Relaxed structures: Mo2SSeTe2

In Mo2SSeTe2, one Se atom in 6 was replaced by P, Sb or I. All runs used one cell of 36 atoms, in which the atoms and the lattice relaxed.

Mo2SSeTe2 (P1), relaxed in r2SCAN+rVV10:
36
Lattice="-5.8461 6.7879 0.1369 -2.1069 -6.7871 6.8942 3.7379 6.7877 6.7583" pbc="T T T"
Se -3.88 3.394 1.735
Se -3.88 6.788 1.735
Te -0.913 1.697 1.821
Te -3.12 -1.696 5.061
Te -3.12 1.698 5.061
Te -3.12 5.091 5.061
Te -3.12 8.485 5.062
S -0.198 0 5.331
S -0.198 3.394 5.331
S -0.199 6.788 5.332
S -6.044 0.001 5.468
S -6.044 3.395 5.468
Mo -1.059 -1.697 6.837
Mo -1.059 1.697 6.837
Mo 1.714 3.394 6.784
Mo -1.059 5.091 6.837
Mo 1.713 6.788 6.784
Mo -1.06 8.485 6.837
Mo -1.06 11.879 6.837
Mo -4.132 -3.393 6.92
Mo -4.132 0.001 6.921
Mo -4.132 3.394 6.921
Mo -4.132 6.788 6.921
Mo -6.905 1.698 6.974
Se -0.141 0 8.493
Se -0.141 3.394 8.493
Se -0.142 6.788 8.493
Se -5.987 3.394 8.63
Te 2.825 5.091 8.579
Te -3.02 -1.696 8.715
Te -3.021 1.697 8.716
Te -3.021 5.091 8.716
Te -3.021 8.485 8.716
Te 0.619 -1.696 11.819
Te 0.619 1.698 11.819
S -2.306 3.395 12.226

Mo2SSeTe2 (P1), relaxed in rVV10:
36
Lattice="-5.933 6.8982 0.139 -2.1405 -6.8969 6.8829 3.7908 6.898 6.7458" pbc="T T T"
Se -3.94 3.449 1.764
Se -3.94 6.898 1.764
Te -0.925 1.724 1.851
Te -3.17 -1.723 5.019
Te -3.17 1.726 5.02
Te -3.17 5.174 5.02
Te -3.17 8.623 5.02
S -0.202 0.001 5.299
S -0.202 3.45 5.299
S -0.203 6.898 5.3
S -6.135 0.001 5.437
S -6.135 3.45 5.438
Mo -1.075 -1.724 6.821
Mo -1.075 1.725 6.821
Mo 1.735 3.449 6.772
Mo -1.076 5.174 6.821
Mo 1.735 6.898 6.772
Mo -1.076 8.623 6.822
Mo -1.076 12.072 6.822
Mo -4.197 -3.448 6.91
Mo -4.197 0.001 6.91
Mo -4.197 3.45 6.91
Mo -4.198 6.899 6.911
Mo -7.008 1.726 6.959
Se -0.148 0.001 8.509
Se -0.148 3.449 8.509
Se -0.149 6.898 8.509
Se -6.081 3.45 8.648
Te 2.866 5.174 8.596
Te -3.066 -1.724 8.734
Te -3.066 1.725 8.734
Te -3.066 5.174 8.734
Te -3.067 8.623 8.735
Te 0.622 -1.723 11.764
Te 0.621 1.726 11.765
S -2.344 3.45 12.183

P substituting for Se in Mo2SSeTe2 (P1), 1 in 6, spin-polarized, relaxed in r2SCAN+rVV10:
36
Lattice="-5.8549 6.7955 0.1409 -2.1188 -6.7954 6.7816 3.7354 6.7949 6.6401" pbc="T T T"
Se -3.887 3.402 1.735
Se -3.891 6.803 1.731
Te -0.915 1.706 1.815
Te -3.14 -1.698 4.944
Te -3.132 1.711 4.968
Te -3.131 5.09 4.974
Te -3.133 8.481 4.97
S -0.19 0.004 5.234
S -0.201 3.396 5.187
S -0.203 6.788 5.234
S -6.069 0.003 5.367
S -6.061 3.402 5.367
Mo -1.07 -1.697 6.716
Mo -1.049 1.729 6.73
Mo 1.68 3.392 6.68
Mo -1.05 5.06 6.736
Mo 1.712 6.804 6.667
Mo -1.066 8.491 6.728
Mo -1.071 11.893 6.721
Mo -4.15 -3.393 6.804
Mo -4.152 0.005 6.804
Mo -4.158 3.398 6.825
Mo -4.139 6.783 6.829
Mo -6.932 1.705 6.857
P -0.142 3.39 8.245
Se -0.151 0.006 8.377
Se -0.144 6.781 8.376
Se -6.019 3.401 8.519
Te 2.81 5.093 8.458
Te -3.035 -1.69 8.592
Te -3.019 1.705 8.603
Te -3.012 5.075 8.615
Te -3.038 8.496 8.609
Te 0.597 -1.701 11.601
Te 0.591 1.708 11.581
S -2.333 3.394 12.01

P substituting for Se in Mo2SSeTe2 (P1), 1 in 6, spin-polarized, relaxed in rVV10:
36
Lattice="-5.9417 6.9046 0.1473 -2.155 -6.9026 6.7968 3.7843 6.9045 6.6527" pbc="T T T"
Te -0.927 1.733 1.846
Se -3.946 3.456 1.766
Se -3.95 6.913 1.763
Te -3.194 -1.725 4.928
Te -3.185 1.74 4.956
Te -3.185 5.173 4.963
Te -3.188 8.619 4.958
S -0.2 0.007 5.231
S -0.21 3.451 5.179
S -0.213 6.895 5.231
S -6.164 0.006 5.366
S -6.156 3.459 5.367
Mo -1.091 -1.721 6.727
Mo -1.067 1.763 6.744
Mo 1.695 3.447 6.695
Mo 1.73 6.914 6.679
Mo -1.085 8.627 6.74
Mo -1.091 12.085 6.733
Mo -4.217 -3.446 6.821
Mo -4.22 0.006 6.821
Mo -4.227 3.454 6.845
Mo -1.068 5.137 6.75
Mo -4.208 6.893 6.849
Mo -7.039 1.735 6.873
P -0.148 3.445 8.282
Se -0.159 0.009 8.421
Se -0.152 6.889 8.419
Te 2.848 5.175 8.5
Te -3.083 -1.715 8.639
Se -6.114 3.457 8.567
Te -3.067 1.733 8.65
Te -3.059 5.158 8.663
Te -3.086 8.633 8.656
Te 0.593 -1.727 11.598
Te 0.586 1.74 11.576
S -2.378 3.451 12.021

Sb substituting for Se in Mo2SSeTe2 (P1), 1 in 6, relaxed in r2SCAN+rVV10:
36
Lattice="-5.8834 6.8153 0.0956 -2.0647 -6.8187 6.8129 3.8184 6.8115 6.7086" pbc="T T T"
Se -3.911 3.413 1.68
Se -3.919 6.817 1.689
Te -0.927 1.716 1.787
Te -3.062 -1.695 4.976
Te -3.081 1.714 4.969
Te -3.082 5.106 4.973
Te -3.074 8.505 4.971
S -0.12 6.814 5.25
S -0.12 -0.01 5.257
S -0.138 3.401 5.322
S -6.019 -0.002 5.351
S -6.013 3.403 5.357
Mo -0.999 -1.709 6.745
Mo 1.801 3.4 6.729
Mo -1.022 5.141 6.75
Mo 1.782 6.814 6.715
Mo -0.996 8.517 6.733
Mo -1.003 11.926 6.729
Mo -4.104 -3.407 6.798
Mo -4.116 0.003 6.807
Mo -6.885 1.701 6.842
Mo -1.028 1.666 6.75
Mo -4.12 3.402 6.826
Mo -4.107 6.802 6.822
Se -0.097 -0.015 8.415
Se -0.091 6.825 8.405
Se -5.992 3.404 8.511
Te 2.902 5.114 8.507
Te -2.997 -1.704 8.593
Te -3.009 1.695 8.613
Te -3.001 5.103 8.614
Te -2.978 8.509 8.603
Sb -0.111 3.401 8.674
Te 0.742 -1.718 11.683
Te 0.754 1.686 11.687
S -2.193 3.402 12.055

Sb substituting for Se in Mo2SSeTe2 (P1), 1 in 6, relaxed in rVV10:
36
Lattice="-5.9716 6.923 0.0932 -2.0927 -6.9265 6.835 3.8779 6.9184 6.7319" pbc="T T T"
Se -3.975 3.465 1.71
Se -3.981 6.923 1.723
Te -0.942 1.74 1.821
Te -3.104 -1.72 4.975
Te -3.13 1.738 4.957
Te -3.128 5.183 4.957
Te -3.117 8.64 4.955
S -0.115 6.922 5.247
S -0.121 -0.014 5.255
S -0.138 3.453 5.32
S -6.105 0 5.354
S -6.1 3.455 5.359
Mo 1.826 3.453 6.743
Mo 1.809 6.919 6.737
Mo -1.006 8.651 6.747
Mo -1.013 12.115 6.749
Mo -4.164 -3.462 6.826
Mo -1.006 -1.737 6.768
Mo -4.178 0.004 6.833
Mo -1.04 1.689 6.763
Mo -4.181 3.455 6.847
Mo -1.034 5.223 6.759
Mo -4.169 6.91 6.835
Mo -6.981 1.728 6.866
Se -0.095 -0.011 8.465
Se -0.095 6.93 8.453
Te -3.036 -1.731 8.649
Se -6.078 3.459 8.565
Te 2.946 5.19 8.558
Te -3.021 8.643 8.646
Te -3.048 1.723 8.662
Sb -0.115 3.456 8.724
Te -3.042 5.186 8.657
Te 0.761 -1.744 11.695
Te 0.775 1.713 11.708
S -2.216 3.458 12.081

I substituting for Se in Mo2SSeTe2 (P1), 1 in 6, relaxed in r2SCAN+rVV10:
36
Lattice="-5.9013 6.8144 0.0777 -2.0468 -6.8089 6.8926 3.8414 6.8088 6.8148" pbc="T T T"
Se -3.918 3.415 1.68
Se -3.933 6.807 1.687
Te -0.93 1.7 1.773
Te -3.035 -1.694 5.065
Te -3.05 1.71 5.056
Te -3.052 5.13 5.069
Te -3.063 8.531 5.059
S -0.132 -0.003 5.33
S -0.118 6.815 5.324
S -6.002 0.003 5.399
S -6.003 3.407 5.404
S -0.124 3.406 5.416
Mo -0.967 -1.717 6.838
Mo 1.814 3.413 6.828
Mo 1.768 6.793 6.811
Mo -0.965 8.519 6.829
Mo -0.971 11.92 6.822
Mo -4.108 -3.408 6.875
Mo -4.122 -0.003 6.882
Mo -1 1.646 6.853
Mo -6.854 1.703 6.908
Mo -4.125 3.408 6.89
Mo -0.979 5.17 6.851
Mo -4.154 6.839 6.887
Se -0.101 -0.038 8.524
Se -0.077 6.855 8.521
Se -5.986 3.399 8.589
Te 2.95 5.128 8.602
Te -2.991 -1.715 8.671
Te -3.04 1.682 8.681
Te -3.037 5.144 8.669
Te -2.958 8.509 8.676
I -0.104 3.406 8.774
Te 0.793 -1.713 11.869
Te 0.81 1.678 11.885
S -2.157 3.408 12.212

I substituting for Se in Mo2SSeTe2 (P1), 1 in 6, relaxed in rVV10:
36
Lattice="-5.9892 6.9232 0.0879 -2.0833 -6.9123 6.8808 3.894 6.9237 6.81" pbc="T T T"
Se -3.979 3.467 1.718
Se -3.993 6.913 1.73
Te -0.941 1.725 1.809
Te -3.087 -1.711 5.035
Te -3.108 1.743 5.02
Te -3.108 5.218 5.033
Te -3.113 8.674 5.026
S -0.14 -0.001 5.294
S -0.121 6.934 5.297
S -6.097 0.009 5.378
S -6.099 3.466 5.384
S -0.13 3.467 5.385
Mo -0.982 -1.74 6.828
Mo -1.016 1.672 6.835
Mo 1.836 3.475 6.815
Mo -0.996 5.261 6.837
Mo 1.789 6.906 6.809
Mo -0.981 8.662 6.824
Mo -0.99 12.117 6.824
Mo -4.176 -3.457 6.873
Mo -4.193 0.002 6.882
Mo -6.959 1.736 6.908
Mo -4.195 3.469 6.888
Mo -4.226 6.956 6.884
Se -0.108 -0.033 8.546
Se -0.086 6.967 8.548
Se -6.081 3.458 8.623
Te 2.989 5.212 8.628
Te -3.036 -1.737 8.698
Te -3.084 1.715 8.704
Te -3.083 5.234 8.692
Te -3.006 8.652 8.703
I -0.116 3.463 8.792
Te 0.794 -1.725 11.817
Te 0.812 1.718 11.847
S -2.198 3.477 12.183
